Relaxed structures from a DFT study of Cr on Zn's site in ZnInGaO4 (R3m)

They can include metastable forms and reference structures, such as a clean host or a free molecule. Learned potentials proposed many of the starting structures, and made any amorphous part.

A periodic cell (CrGa9In9O36Zn8, charge +4), relaxed in HSE06:
63
Lattice="-4.966 -8.6013 0 4.966 -8.6013 0 -1.6553 -4.7785 8.5883" pbc="T T T"
Zn -0.022 -11.457 0.03
Zn -3.2 -5.696 0.041
Zn -1.633 -2.983 0.042
O -0.009 -15.626 0.238
O -3.587 -9.395 0.248
O 3.597 -9.381 0.237
O -1.68 -12.407 0.573
O 1.643 -12.418 0.578
O -0.029 -9.545 0.573
O -1.615 -6.693 0.581
O 1.627 -6.675 0.562
O 0.022 -3.859 0.581
O -1.552 -14.388 2.349
O 1.752 -8.665 2.349
O 0.006 -17.206 2.4
O 1.569 -14.396 2.387
O -3.321 -11.363 2.432
O 3.32 -11.363 2.386
O -1.751 -8.644 2.434
Ga -1.649 -12.421 2.529
Ga 1.647 -12.419 2.531
Ga 0 -9.564 2.529
Ga -1.667 -6.707 2.531
Ga 1.698 -6.715 2.496
Ga 0.009 -3.804 2.532
O 0.007 -11.472 2.556
O 0.013 -5.742 2.616
Ga -0.009 -15.327 2.765
Ga -3.337 -9.542 2.813
Ga 3.337 -9.532 2.766
O -3.21 -15.35 4.42
O -1.703 -12.465 4.454
O 1.737 -12.471 4.481
O -5.011 -12.388 4.493
O 0.012 -9.496 4.455
O -1.709 -6.669 4.493
O -1.611 -18.106 4.597
O -0.024 -15.356 4.597
O -3.366 -9.525 4.647
In 0.08 -5.78 5.314
In 1.602 -14.364 5.541
In -0.01 -11.462 5.464
In 3.309 -11.408 5.542
In -1.672 -14.333 5.611
In -3.316 -11.486 5.611
In -1.643 -8.586 5.612
In 1.645 -8.588 5.612
In -0.008 -17.198 5.801
O -3.374 -13.413 6.584
O 0.013 -13.355 6.595
O -1.632 -10.525 6.582
O 1.641 -10.537 6.595
O -0.002 -7.573 6.585
O -1.695 -16.223 6.67
O -4.995 -10.564 6.691
O -3.28 -7.594 6.691
O -1.647 -4.783 6.749
Cr -1.649 -4.781 8.414
Zn -3.239 -13.319 8.534
Zn -0.129 -13.299 8.542
Zn -1.653 -10.515 8.54
Zn 1.52 -10.443 8.543
Zn -0.017 -7.74 8.536

A periodic cell (CrGa9In9O36Zn8, charge +3, net moment 1 μB), relaxed in HSE06:
63
Lattice="-4.966 -8.6013 0 4.966 -8.6013 0 -1.6553 -4.7785 8.5883" pbc="T T T"
Zn -0.015 -11.458 0
Zn -3.247 -5.715 0.034
Zn -1.644 -2.943 0.031
O -3.524 -9.42 0.258
O -0.036 -15.533 0.393
O 3.497 -9.394 0.35
O -1.666 -12.42 0.563
O 1.639 -12.417 0.568
O -0.012 -9.547 0.564
O -1.63 -6.691 0.572
O 1.639 -6.682 0.558
O 0.012 -3.844 0.573
O 0.034 -17.241 2.342
O -1.585 -14.37 2.407
O 1.601 -14.372 2.409
O -3.317 -11.384 2.432
O 3.314 -11.398 2.402
O 1.727 -8.65 2.403
O -1.733 -8.638 2.437
Ga -1.647 -12.423 2.521
Ga 1.65 -12.422 2.532
Ga 0.003 -9.564 2.522
Ga -1.662 -6.696 2.532
Ga 1.68 -6.706 2.501
Ga 0.002 -3.813 2.534
O 0.009 -11.472 2.55
O 0.006 -5.737 2.567
Ga 0.002 -15.323 2.652
Ga 3.332 -9.55 2.689
Ga -3.314 -9.557 2.777
O -3.259 -15.326 4.433
O -1.605 -18.132 4.547
O 0.002 -15.358 4.523
O 1.728 -12.462 4.487
O -5.008 -12.403 4.498
O -1.7 -12.442 4.451
O -0.003 -9.506 4.453
O -1.691 -6.664 4.498
O -3.352 -9.533 4.614
In 0.046 -5.759 5.423
In -1.663 -14.338 5.549
In -0.008 -11.462 5.473
In 1.622 -14.35 5.568
In -3.316 -11.483 5.607
In 3.308 -11.436 5.588
In -1.644 -8.586 5.606
In 1.651 -8.591 5.568
In -0.009 -17.195 5.733
O -1.687 -16.223 6.632
O -3.346 -13.406 6.583
O -0.01 -13.364 6.571
O -1.638 -10.52 6.587
O 1.633 -10.513 6.583
O 0.002 -7.596 6.591
O -4.983 -10.542 6.672
O -3.293 -7.608 6.669
O -1.69 -4.749 6.816
Zn -3.24 -13.324 8.536
Zn -0.077 -13.321 8.532
Zn 1.576 -10.484 8.544
Zn -0.011 -7.734 8.545
Zn -1.651 -10.515 8.553
Cr -1.65 -4.793 8.576

A periodic cell (CrGa9In9O36Zn8, charge +2, net moment 2 μB), relaxed in HSE06:
63
Lattice="-4.966 -8.6013 0 4.966 -8.6013 0 -1.6553 -4.7785 8.5883" pbc="T T T"
Zn -3.258 -5.715 0.004
Zn -1.647 -2.923 0.005
Cr 0.002 -17.204 0.128
O -0.008 -15.448 0.456
O -3.439 -9.483 0.465
O 3.441 -9.472 0.454
O -1.66 -12.415 0.555
O 1.643 -12.418 0.559
O -0.01 -9.558 0.555
O -1.643 -6.692 0.564
O 1.644 -6.685 0.553
O 0.007 -3.834 0.564
O 0 -17.203 2.3
O -1.617 -14.35 2.433
O 1.622 -14.35 2.435
O 3.307 -11.432 2.434
O 1.688 -8.627 2.434
Ga -1.65 -12.421 2.521
Ga 1.654 -12.423 2.535
O 0.009 -11.473 2.539
O -3.315 -11.435 2.47
Ga 0.001 -9.563 2.521
O -1.686 -8.614 2.47
Ga -1.657 -6.686 2.534
Ga 1.661 -6.693 2.515
O 0 -5.734 2.534
Ga -0.004 -3.823 2.535
Ga -0.001 -15.282 2.606
Ga -3.304 -9.561 2.609
Ga 3.303 -9.56 2.608
O -1.618 -18.146 4.495
O -3.291 -15.302 4.45
O 0.008 -15.33 4.493
O 1.711 -12.456 4.498
O -5.007 -12.422 4.499
O -1.676 -12.439 4.458
O -3.352 -9.533 4.499
O 0.002 -9.532 4.459
O -1.678 -6.656 4.498
In -1.663 -14.338 5.544
In -0.004 -11.466 5.502
In 1.653 -8.593 5.545
In 0.012 -5.741 5.528
In -0.004 -17.2 5.637
In 1.648 -14.34 5.597
In -3.318 -11.471 5.553
In 3.311 -11.46 5.598
In -1.656 -8.593 5.553
O -1.673 -16.236 6.605
O -3.326 -13.385 6.592
O -0.008 -13.372 6.589
O -4.97 -10.523 6.632
O -1.657 -10.511 6.575
O 1.645 -10.509 6.59
O -3.303 -7.636 6.632
O -0.003 -7.628 6.593
O -1.655 -4.778 6.836
Zn -1.662 -16.244 8.57
Zn -3.274 -13.347 8.552
Zn -0.052 -13.344 8.555
Zn -1.658 -10.512 8.552
Zn 1.596 -10.486 8.556
Zn -0.011 -7.694 8.553

A periodic cell (CrGa9In9O36Zn8, charge +1, net moment 3 μB), relaxed in HSE06:
63
Lattice="-4.966 -8.6013 0 4.966 -8.6013 0 -1.6553 -4.7785 8.5883" pbc="T T T"
Cr -0.035 -17.181 0.167
O 0.051 -15.277 0.505
O 3.327 -9.609 0.506
O -3.377 -9.522 0.515
O 1.672 -6.701 0.548
O -1.662 -12.403 0.558
O 1.641 -12.416 0.565
O -0.022 -9.562 0.558
O -1.635 -6.687 0.562
O 0.007 -3.845 0.562
O -0.027 -17.185 2.274
Ga 0.012 -15.248 2.549
O -1.637 -14.334 2.47
O 1.664 -14.333 2.494
Ga -1.654 -12.416 2.521
Ga 1.658 -12.425 2.542
O -3.319 -11.455 2.498
O 0.008 -11.473 2.541
O 3.314 -11.477 2.495
Ga -3.306 -9.56 2.543
Ga -0.006 -9.562 2.521
Ga 3.281 -9.588 2.549
O -1.671 -8.601 2.497
O 1.664 -8.618 2.469
Ga -1.644 -6.683 2.536
Ga 1.665 -6.695 2.52
O 0.013 -5.742 2.526
Ga -0.001 -3.837 2.536
O -1.627 -18.151 4.461
O -3.302 -15.296 4.465
O 0.007 -15.319 4.462
O -4.995 -12.435 4.503
O -1.668 -12.43 4.465
O 1.686 -12.441 4.506
O -3.353 -9.533 4.452
O -0.001 -9.543 4.465
O -1.661 -6.659 4.502
In -1.661 -14.337 5.534
In -3.317 -11.467 5.533
In -0.003 -11.466 5.522
In -1.659 -8.597 5.533
In 1.654 -8.595 5.534
In -0.007 -17.198 5.581
In 1.654 -14.336 5.591
In 3.311 -11.466 5.591
In -0.002 -5.733 5.571
O -1.664 -16.241 6.595
O -3.318 -13.378 6.596
O -0.014 -13.381 6.592
O -4.958 -10.508 6.599
O -1.663 -10.508 6.574
O 1.65 -10.499 6.591
O -3.31 -7.654 6.599
O -0.005 -7.64 6.595
O -1.679 -4.764 6.787
Zn -1.659 -16.246 8.565
Zn -3.306 -13.359 8.565
Zn -0.032 -13.387 8.568
Zn -4.912 -10.481 8.573
Zn -1.639 -10.524 8.555
Zn 1.644 -10.481 8.567
Zn -3.311 -7.709 8.573
Zn -0.017 -7.662 8.564

A periodic cell (CrGa9In9O36Zn8, net moment 4 μB), relaxed in HSE06:
63
Lattice="-4.966 -8.6013 0 4.966 -8.6013 0 -1.6553 -4.7785 8.5883" pbc="T T T"
Cr -0.045 -17.182 0.163
O 0.06 -15.28 0.498
O 3.316 -9.614 0.498
O -3.375 -9.511 0.504
O 1.675 -6.703 0.547
O -1.662 -12.404 0.554
O 1.638 -12.418 0.564
O -0.022 -9.561 0.556
O -1.631 -6.686 0.563
O 0.008 -3.843 0.561
O -0.034 -17.187 2.277
O -1.635 -14.334 2.459
O 1.664 -14.332 2.489
Ga -1.655 -12.414 2.521
Ga 1.656 -12.425 2.544
O 0.007 -11.471 2.531
O 3.312 -11.477 2.485
O -3.32 -11.449 2.483
Ga -3.309 -9.555 2.545
Ga -0.008 -9.561 2.523
O -1.674 -8.6 2.492
O 1.662 -8.617 2.467
Ga -1.643 -6.681 2.54
Ga 1.665 -6.695 2.522
O 0.014 -5.74 2.515
Ga -0.001 -3.835 2.54
Ga 0.014 -15.25 2.55
Ga 3.277 -9.59 2.553
O -1.628 -18.152 4.465
O -3.302 -15.296 4.466
O 0.007 -15.321 4.462
O -4.995 -12.434 4.504
O -1.67 -12.43 4.463
O 1.686 -12.441 4.508
O -3.353 -9.533 4.454
O -0.001 -9.543 4.467
O -1.659 -6.659 4.505
In -1.661 -14.339 5.533
In -3.315 -11.466 5.535
In -0.002 -11.467 5.525
In -1.659 -8.598 5.536
In 1.656 -8.594 5.537
In -0.008 -17.198 5.585
In 1.651 -14.338 5.593
In 3.31 -11.466 5.596
In 0 -5.733 5.577
O -1.663 -16.241 6.598
O -3.314 -13.376 6.598
O -0.016 -13.381 6.592
O -4.955 -10.509 6.604
O -1.66 -10.509 6.58
O 1.649 -10.499 6.596
O -3.309 -7.656 6.603
O -0.004 -7.642 6.6
O -1.679 -4.768 6.78
Zn -1.659 -16.245 8.569
Zn -3.305 -13.356 8.566
Zn -0.034 -13.387 8.566
Zn -4.906 -10.482 8.575
Zn -1.634 -10.523 8.561
Zn 1.647 -10.484 8.571
Zn -3.312 -7.714 8.576
Zn -0.017 -7.658 8.569

A periodic cell (CrGa9In9O36Zn8, charge +4), relaxed in DD-RSH-CAM:
63
Lattice="-4.966 -8.6013 0 4.966 -8.6013 0 -1.6553 -4.7785 8.5883" pbc="T T T"
Zn -0.022 -11.456 0.038
Zn -3.198 -5.698 0.036
Zn -1.63 -2.983 0.036
O -0.005 -15.659 0.231
O -3.614 -9.38 0.228
O 3.627 -9.369 0.23
O -1.687 -12.411 0.579
O 1.652 -12.423 0.584
O -0.028 -9.537 0.579
O -1.62 -6.692 0.589
O 1.629 -6.675 0.57
O 0.019 -3.854 0.589
O -1.552 -14.391 2.361
O 1.567 -14.398 2.402
O -3.323 -11.362 2.442
O 3.321 -11.361 2.401
O 1.755 -8.663 2.36
O -1.754 -8.643 2.444
O 0.009 -17.208 2.466
Ga -1.649 -12.42 2.529
Ga 1.645 -12.418 2.529
O 0.006 -11.472 2.534
Ga 0 -9.565 2.529
Ga -1.67 -6.709 2.533
Ga 1.7 -6.716 2.497
Ga 0.009 -3.801 2.533
O 0.013 -5.741 2.609
Ga -0.009 -15.33 2.775
Ga -3.336 -9.543 2.829
Ga 3.339 -9.53 2.775
O -3.214 -15.347 4.419
O -1.694 -12.46 4.45
O 1.732 -12.468 4.477
O -5.012 -12.394 4.492
O 0.011 -9.506 4.451
O -1.705 -6.664 4.493
O -1.618 -18.108 4.602
O -0.026 -15.349 4.602
O -3.358 -9.53 4.655
In 0.083 -5.782 5.308
In 1.597 -14.364 5.53
In -0.01 -11.463 5.473
In 3.307 -11.404 5.53
In -1.671 -14.334 5.606
In -3.314 -11.486 5.604
In -1.642 -8.589 5.605
In 1.647 -8.588 5.607
In -0.009 -17.197 5.791
O -3.366 -13.408 6.571
O 0.011 -13.356 6.587
O -1.633 -10.525 6.583
O 1.641 -10.534 6.587
O -0.002 -7.582 6.572
O -1.693 -16.224 6.666
O -4.994 -10.562 6.678
O -3.281 -7.596 6.678
O -1.657 -4.777 6.742
Cr -1.649 -4.782 8.387
Zn -3.235 -13.312 8.531
Zn -0.13 -13.293 8.541
Zn 1.515 -10.445 8.541
Zn -0.021 -7.746 8.532
Zn -1.654 -10.515 8.556

A periodic cell (CrGa9In9O36Zn8, charge +3, net moment 1 μB), relaxed in DD-RSH-CAM:
63
Lattice="-4.966 -8.6013 0 4.966 -8.6013 0 -1.6553 -4.7785 8.5883" pbc="T T T"
Zn -0.014 -11.459 0.005
Zn -3.245 -5.718 0.031
Zn -1.641 -2.946 0.027
O -3.546 -9.405 0.244
O 3.51 -9.386 0.346
O -0.033 -15.546 0.393
O -1.671 -12.421 0.572
O 1.646 -12.421 0.575
O -0.013 -9.542 0.572
O -1.632 -6.689 0.58
O 1.639 -6.682 0.566
O 0.01 -3.842 0.581
O 0.032 -17.242 2.374
O -1.582 -14.373 2.414
O 1.598 -14.374 2.419
O -3.319 -11.382 2.442
O 3.314 -11.395 2.412
O 1.731 -8.652 2.411
O -1.736 -8.637 2.447
Ga -1.644 -12.422 2.522
Ga 1.65 -12.422 2.532
O 0.011 -11.473 2.535
Ga 0.004 -9.566 2.523
Ga -1.663 -6.695 2.533
Ga 1.682 -6.706 2.502
Ga 0.001 -3.812 2.535
O 0.006 -5.737 2.556
Ga 0.002 -15.327 2.662
Ga 3.335 -9.55 2.701
Ga -3.317 -9.556 2.79
O -3.258 -15.327 4.43
O -1.694 -12.44 4.448
O -0.002 -9.512 4.449
O 0.001 -15.355 4.527
O 1.725 -12.462 4.488
O -5.01 -12.41 4.5
O -1.686 -6.658 4.5
O -1.609 -18.133 4.552
O -3.349 -9.535 4.618
In 0.057 -5.765 5.416
In -1.663 -14.339 5.545
In -0.009 -11.461 5.477
In 1.619 -14.353 5.56
In -3.314 -11.484 5.6
In 3.308 -11.434 5.583
In -1.643 -8.588 5.599
In 1.651 -8.592 5.564
In -0.009 -17.195 5.727
O -1.685 -16.224 6.625
O -3.341 -13.404 6.57
O -0.011 -13.366 6.561
O -1.639 -10.519 6.582
O 1.634 -10.511 6.574
O 0.003 -7.601 6.579
O -4.981 -10.541 6.659
O -3.293 -7.61 6.655
O -1.702 -4.739 6.818
Zn -3.239 -13.316 8.534
Zn -0.077 -13.317 8.533
Zn 1.574 -10.486 8.546
Zn -0.016 -7.739 8.543
Zn -1.652 -10.514 8.563
Cr -1.657 -4.789 8.555

A periodic cell (CrGa9In9O36Zn8, charge +2, net moment 2 μB), relaxed in DD-RSH-CAM:
63
Lattice="-4.966 -8.6013 0 4.966 -8.6013 0 -1.6553 -4.7785 8.5883" pbc="T T T"
Zn -3.259 -5.717 0.006
Zn -1.645 -2.921 0.007
Cr -0.001 -17.202 0.128
O -0.006 -15.46 0.466
O -3.453 -9.475 0.473
O 3.452 -9.467 0.464
O -1.661 -12.416 0.564
O 1.646 -12.42 0.567
O -0.01 -9.557 0.563
O -1.643 -6.691 0.573
O 1.643 -6.684 0.563
O 0.007 -3.834 0.574
O 0 -17.203 2.305
O -1.615 -14.351 2.436
O 1.62 -14.351 2.438
O 3.306 -11.43 2.437
O 1.69 -8.628 2.437
Ga -1.649 -12.421 2.523
Ga 1.654 -12.423 2.538
O 0.01 -11.474 2.534
O -3.315 -11.433 2.471
Ga 0.001 -9.564 2.523
O -1.688 -8.615 2.47
Ga -1.658 -6.685 2.537
Ga 1.662 -6.694 2.517
O 0 -5.734 2.531
Ga -0.005 -3.823 2.537
Ga -0.001 -15.284 2.611
Ga -3.305 -9.56 2.613
Ga 3.304 -9.56 2.612
O -1.619 -18.145 4.494
O -3.291 -15.303 4.451
O 0.007 -15.33 4.492
O 1.712 -12.457 4.499
O -5.008 -12.425 4.5
O -1.676 -12.438 4.458
O -3.351 -9.534 4.497
O 0.001 -9.533 4.457
O -1.677 -6.653 4.499
In -1.662 -14.337 5.538
In -3.319 -11.47 5.546
In -0.003 -11.466 5.496
In -1.657 -8.592 5.547
In 1.653 -8.595 5.538
In 0.013 -5.743 5.522
In -0.002 -17.201 5.628
In 1.647 -14.342 5.589
In 3.312 -11.458 5.59
O -1.671 -16.237 6.593
O -3.326 -13.385 6.581
O -0.007 -13.373 6.578
O -4.971 -10.522 6.621
O -1.657 -10.511 6.564
O 1.647 -10.509 6.58
O -3.305 -7.636 6.621
O -0.002 -7.629 6.582
O -1.657 -4.777 6.847
Zn -1.662 -16.244 8.573
Zn -3.276 -13.345 8.555
Zn -0.05 -13.342 8.558
Zn -1.658 -10.512 8.556
Zn 1.596 -10.488 8.56
Zn -0.014 -7.693 8.556

A periodic cell (CrGa9In9O36Zn8, charge +1, net moment 3 μB), relaxed in DD-RSH-CAM:
63
Lattice="-4.966 -8.6013 0 4.966 -8.6013 0 -1.6553 -4.7785 8.5883" pbc="T T T"
Cr -0.03 -17.185 0.173
O 0.047 -15.283 0.517
O 3.33 -9.603 0.518
O -3.376 -9.522 0.525
O -1.661 -12.404 0.569
O 1.645 -12.418 0.573
O -0.021 -9.563 0.569
O -1.638 -6.688 0.571
O 1.671 -6.7 0.559
O 0.006 -3.841 0.571
O -0.026 -17.186 2.275
O -1.638 -14.334 2.472
O 1.661 -14.334 2.495
Ga -1.653 -12.417 2.525
Ga 1.658 -12.425 2.543
O -3.319 -11.456 2.498
O 0.009 -11.473 2.538
O 3.313 -11.474 2.495
Ga -3.303 -9.562 2.545
Ga -0.005 -9.562 2.524
O -1.671 -8.601 2.497
O 1.663 -8.617 2.471
Ga -1.646 -6.682 2.538
Ga 1.664 -6.695 2.523
O 0.011 -5.741 2.524
Ga -0.002 -3.835 2.538
Ga 0.01 -15.248 2.552
Ga 3.28 -9.587 2.551
O -3.352 -9.533 4.449
O -1.628 -18.15 4.459
O -3.301 -15.297 4.465
O 0.006 -15.319 4.459
O -4.996 -12.436 4.503
O -1.668 -12.429 4.465
O 1.686 -12.442 4.505
O -0.002 -9.544 4.464
O -1.66 -6.659 4.502
In -1.66 -14.336 5.528
In -3.317 -11.467 5.529
In -0.003 -11.466 5.517
In -1.66 -8.597 5.528
In 1.654 -8.597 5.528
In -0.007 -17.199 5.573
In 1.653 -14.336 5.585
In 3.31 -11.465 5.585
In 0 -5.734 5.564
O -1.663 -16.241 6.583
O -3.317 -13.378 6.584
O -0.013 -13.381 6.581
O -4.959 -10.508 6.588
O -1.664 -10.507 6.565
O 1.651 -10.499 6.581
O -3.311 -7.653 6.587
O -0.004 -7.64 6.584
O -1.677 -4.765 6.786
Zn -1.657 -16.247 8.569
Zn -3.304 -13.361 8.567
Zn -0.033 -13.387 8.572
Zn -4.917 -10.484 8.575
Zn -1.641 -10.522 8.561
Zn 1.643 -10.481 8.571
Zn -3.31 -7.703 8.575
Zn -0.015 -7.663 8.567

A periodic cell (CrGa9In9O36Zn8, net moment 4 μB), relaxed in DD-RSH-CAM:
63
Lattice="-4.966 -8.6013 0 4.966 -8.6013 0 -1.6553 -4.7785 8.5883" pbc="T T T"
Cr -0.037 -17.185 0.166
O 0.055 -15.285 0.511
O 3.319 -9.608 0.51
O -3.373 -9.512 0.515
O -1.661 -12.404 0.565
O 1.642 -12.42 0.573
O -0.022 -9.562 0.567
O -1.634 -6.686 0.573
O 1.673 -6.702 0.558
O 0.006 -3.84 0.571
O -0.033 -17.188 2.279
O -1.636 -14.334 2.462
O 1.662 -14.332 2.489
Ga -1.654 -12.415 2.525
Ga 1.656 -12.425 2.546
O 0.007 -11.471 2.53
O 3.311 -11.475 2.486
O -3.32 -11.45 2.485
Ga -3.306 -9.557 2.546
Ga -0.007 -9.562 2.526
O -1.673 -8.6 2.493
O 1.661 -8.616 2.469
Ga -1.645 -6.681 2.542
Ga 1.663 -6.694 2.525
O 0.012 -5.739 2.515
Ga -0.002 -3.834 2.542
Ga 0.012 -15.249 2.553
Ga 3.275 -9.59 2.555
O -1.628 -18.152 4.462
O -3.301 -15.297 4.465
O 0.006 -15.321 4.46
O -4.995 -12.434 4.503
O -1.669 -12.43 4.462
O 1.686 -12.442 4.506
O -3.353 -9.534 4.451
O -0.002 -9.543 4.466
O -1.66 -6.659 4.504
In -1.66 -14.339 5.528
In -3.314 -11.465 5.53
In -0.002 -11.467 5.52
In -1.66 -8.599 5.532
In 1.657 -8.596 5.531
In -0.007 -17.199 5.577
In 1.651 -14.338 5.587
In 3.31 -11.465 5.59
In 0.002 -5.734 5.57
O -1.662 -16.242 6.587
O -3.313 -13.376 6.587
O -0.015 -13.382 6.582
O -4.956 -10.509 6.593
O -1.661 -10.51 6.57
O 1.65 -10.5 6.586
O -3.309 -7.656 6.592
O -0.003 -7.642 6.588
O -1.676 -4.769 6.775
Zn -1.657 -16.246 8.572
Zn -3.304 -13.357 8.568
Zn -0.035 -13.386 8.57
Zn -4.912 -10.485 8.578
Zn -1.637 -10.522 8.567
Zn 1.646 -10.484 8.575
Zn -3.312 -7.708 8.578
Zn -0.015 -7.66 8.572
